Relaxed structures: MnVP2

A uniaxial stress strained MnVP2 along [100]. Positive strain is tensile. Indices refer to the conventional cell of the ordered crystal (Pmn21). The atoms and the rest of the lattice relaxed, so that the only stress is the imposed one.

MnVP2 (Pmn21), -1% uniaxial strain along [100], relaxed in PBEsol (Quantum ESPRESSO):
{"group": "Pmn2_1", "cell": {"a": 3.042, "b": 5.291, "c": 5.944}, "sites": [["Mn", "2a", 0, 0.7549, 0.8117], ["P", "2a", 0, 0.4236, 0.0644], ["P", "2a", 0, 0.9389, 0.4339], ["V", "2a", 0, 0.2634, 0.69]]}

MnVP2 (Pmn21), -2% uniaxial strain along [100], relaxed in PBEsol (Quantum ESPRESSO):
{"group": "Pmn2_1", "cell": {"a": 3.011, "b": 5.305, "c": 5.958}, "sites": [["Mn", "2a", 0, 0.7548, 0.8117], ["P", "2a", 0, 0.4239, 0.0634], ["P", "2a", 0, 0.9389, 0.4348], ["V", "2a", 0, 0.263, 0.6901]]}

MnVP2 (Pmn21), -3% uniaxial strain along [100], relaxed in PBEsol (Quantum ESPRESSO):
{"group": "Pmn2_1", "cell": {"a": 2.98, "b": 5.32, "c": 5.972}, "sites": [["Mn", "2a", 0, 0.7548, 0.8116], ["P", "2a", 0, 0.4242, 0.0625], ["P", "2a", 0, 0.9388, 0.4357], ["V", "2a", 0, 0.2627, 0.6902]]}

MnVP2 (Pmn21), -3% uniaxial strain along [100], other dimensions held, relaxed in PBEsol (Quantum ESPRESSO):
{"group": "Pmn2_1", "cell": {"a": 2.98, "b": 5.277, "c": 5.93}, "sites": [["Mn", "2a", 0, 0.7552, 0.8118], ["P", "2a", 0, 0.423, 0.0628], ["P", "2a", 0, 0.9374, 0.4358], ["V", "2a", 0, 0.263, 0.6896]]}
